Relaxed structures: VMnNi6

Shear strain was applied to VMnNi6 between [010] and [100]. The strain is the decrease of the right angle between them, in hundredths of a radian. Indices refer to the conventional cell of the ordered crystal (Pmm2). Only the atoms relaxed in the strained cells.

VMnNi6 (Pmm2), +1.5% shear strain between [010] and [100], spin-polarized, relaxed in PBEsol (VASP):
{"group": "P2", "cell": {"a": 4.013, "b": 4.312, "c": 4.96, "beta": 90.86}, "sites": [["Mn", "1a", 0, 0.3387, 0], ["Ni", "1b", 0, 0.3282, 0.5], ["Ni", "1c", 0.5, 0.6714, 0], ["Ni", "2e", 0.0006, 0.8347, 0.2489], ["Ni", "2e", 0.5, 0.1657, 0.2512], ["V", "1d", 0.5, 0.6608, 0.5]]}

VMnNi6 (Pmm2), +3% shear strain between [010] and [100], spin-polarized, relaxed in PBEsol (VASP):
{"group": "P2", "cell": {"a": 4.014, "b": 4.312, "c": 4.961, "beta": 91.72}, "sites": [["Mn", "1a", 0, 0.339, 0], ["Ni", "1b", 0, 0.3287, 0.5], ["Ni", "1c", 0.5, 0.671, 0], ["Ni", "2e", 0.0011, 0.835, 0.2489], ["Ni", "2e", 0.5, 0.1654, 0.2512], ["V", "1d", 0.5, 0.6606, 0.5]]}

VMnNi6 (Pmm2), +4.5% shear strain between [010] and [100], spin-polarized, relaxed in PBEsol (VASP):
{"group": "P2", "cell": {"a": 4.014, "b": 4.312, "c": 4.961, "beta": 92.58}, "sites": [["Mn", "1a", 0, 0.3395, 0], ["Ni", "1b", 0, 0.3294, 0.5], ["Ni", "1c", 0.5, 0.6702, 0], ["Ni", "2e", 0.0017, 0.8355, 0.2488], ["Ni", "2e", 0.5, 0.1648, 0.7489], ["V", "1d", 0.5, 0.6601, 0.5]]}
